Relaxed structures: BaPbSn2O6

The Ba and Pb atoms of BaPbSn2O6 were arranged in different patterns on the sites that they share. All patterns used one cell of 20 atoms with 4 of these sites, and the atoms and the lattice relaxed.

BaPbSn2O6 (Fm-3m), relaxed in PBE (VASP):
{"group": "Fm-3m", "cell": {"a": 8.314}, "sites": [["Ba", "4b", 0, 0, 0.5], ["O", "24d", 0, 0.25, 0.25], ["Pb", "4a", 0, 0, 0], ["Sn", "8c", 0.25, 0.25, 0.25]]}

BaPbSn2O6 (P4/mmm), P4/mmm order with 67% unlike pairs, relaxed in PBE (VASP):
{"group": "P4/mmm", "cell": {"a": 5.878, "c": 4.159}, "sites": [["Ba", "1a", 0, 0, 0], ["O", "2f", 0, 0.5, 0], ["O", "4k", 0.2513, 0.2513, 0.5], ["Pb", "1c", 0.5, 0.5, 0], ["Sn", "2e", 0, 0.5, 0.5]]}

BaPbSn2O6 (P4/mmm), P4/mmm order with 33% unlike pairs, relaxed in PBE (VASP):
{"group": "P4/mmm", "cell": {"a": 4.159, "c": 8.308}, "sites": [["Ba", "1b", 0, 0, 0.5], ["O", "1c", 0.5, 0.5, 0], ["O", "1d", 0.5, 0.5, 0.5], ["O", "4i", 0, 0.5, 0.2472], ["Pb", "1a", 0, 0, 0], ["Sn", "2h", 0.5, 0.5, 0.2472]]}
